Relaxed structures: InGaAl2O6

A uniaxial stress strained InGaAl2O6 along [100]. Positive strain is tensile. Indices refer to the conventional cell of the ordered crystal (Cm). The atoms and the rest of the lattice relaxed, so that the only stress is the imposed one.

InGaAl2O6 (Cm), -1% uniaxial strain along [100], relaxed in PBE (VASP):
{"group": "Cm", "cell": {"a": 11.341, "b": 3.173, "c": 6.805, "beta": 109.42}, "sites": [["Al", "2a", 0.1479, 0.5, 0.313], ["Al", "2a", 0.4072, 0.5, 0.191], ["Ga", "2a", 0.3589, 0, 0.5772], ["In", "2a", 0.1515, 0, 0.8483], ["O", "2a", 0.0143, 0.5, 0.7573], ["O", "2a", 0.1318, 0, 0.1555], ["O", "2a", 0.1878, 0, 0.5441], ["O", "2a", 0.2918, 0.5, 0.9454], ["O", "2a", 0.3299, 0.5, 0.399], ["O", "2a", 0.4788, 0, 0.2692]]}

InGaAl2O6 (Cm), -0.5% uniaxial strain along [100], relaxed in PBE (VASP):
{"group": "Cm", "cell": {"a": 11.398, "b": 3.165, "c": 6.807, "beta": 109.62}, "sites": [["Al", "2a", 0.1478, 0.5, 0.3121], ["Al", "2a", 0.4058, 0.5, 0.192], ["Ga", "2a", 0.3584, 0, 0.5792], ["In", "2a", 0.1513, 0, 0.8476], ["O", "2a", 0.0142, 0.5, 0.7569], ["O", "2a", 0.1339, 0, 0.1556], ["O", "2a", 0.1879, 0, 0.544], ["O", "2a", 0.2916, 0.5, 0.945], ["O", "2a", 0.3301, 0.5, 0.4001], ["O", "2a", 0.4791, 0, 0.2674]]}

InGaAl2O6 (Cm), +0.5% uniaxial strain along [100], relaxed in PBE (VASP):
{"group": "Cm", "cell": {"a": 11.513, "b": 3.152, "c": 6.808, "beta": 110.03}, "sites": [["Al", "2a", 0.1476, 0.5, 0.3108], ["Al", "2a", 0.4041, 0.5, 0.1937], ["Ga", "2a", 0.3578, 0, 0.5819], ["In", "2a", 0.1509, 0, 0.8467], ["O", "2a", 0.0141, 0.5, 0.7559], ["O", "2a", 0.136, 0, 0.1554], ["O", "2a", 0.1884, 0, 0.544], ["O", "2a", 0.291, 0.5, 0.9448], ["O", "2a", 0.3303, 0.5, 0.4013], ["O", "2a", 0.4796, 0, 0.2654]]}

InGaAl2O6 (Cm), +1% uniaxial strain along [100], relaxed in PBE (VASP):
{"group": "Cm", "cell": {"a": 11.57, "b": 3.146, "c": 6.807, "beta": 110.24}, "sites": [["Al", "2a", 0.1475, 0.5, 0.3104], ["Al", "2a", 0.4037, 0.5, 0.1946], ["Ga", "2a", 0.3577, 0, 0.5828], ["In", "2a", 0.1509, 0, 0.8463], ["O", "2a", 0.0142, 0.5, 0.7551], ["O", "2a", 0.1364, 0, 0.1552], ["O", "2a", 0.1888, 0, 0.544], ["O", "2a", 0.2907, 0.5, 0.945], ["O", "2a", 0.3303, 0.5, 0.4015], ["O", "2a", 0.4799, 0, 0.2651]]}

InGaAl2O6 (Cm), +1% uniaxial strain along [100], other dimensions held, relaxed in PBE (VASP):
{"group": "Cm", "cell": {"a": 11.57, "b": 3.158, "c": 6.816, "beta": 110.0}, "sites": [["Al", "2a", 0.1475, 0.5, 0.3107], ["Al", "2a", 0.4039, 0.5, 0.194], ["Ga", "2a", 0.358, 0, 0.5816], ["In", "2a", 0.1509, 0, 0.8469], ["O", "2a", 0.0142, 0.5, 0.7543], ["O", "2a", 0.1361, 0, 0.1558], ["O", "2a", 0.1892, 0, 0.5446], ["O", "2a", 0.2903, 0.5, 0.9462], ["O", "2a", 0.3303, 0.5, 0.4013], ["O", "2a", 0.4797, 0, 0.2646]]}
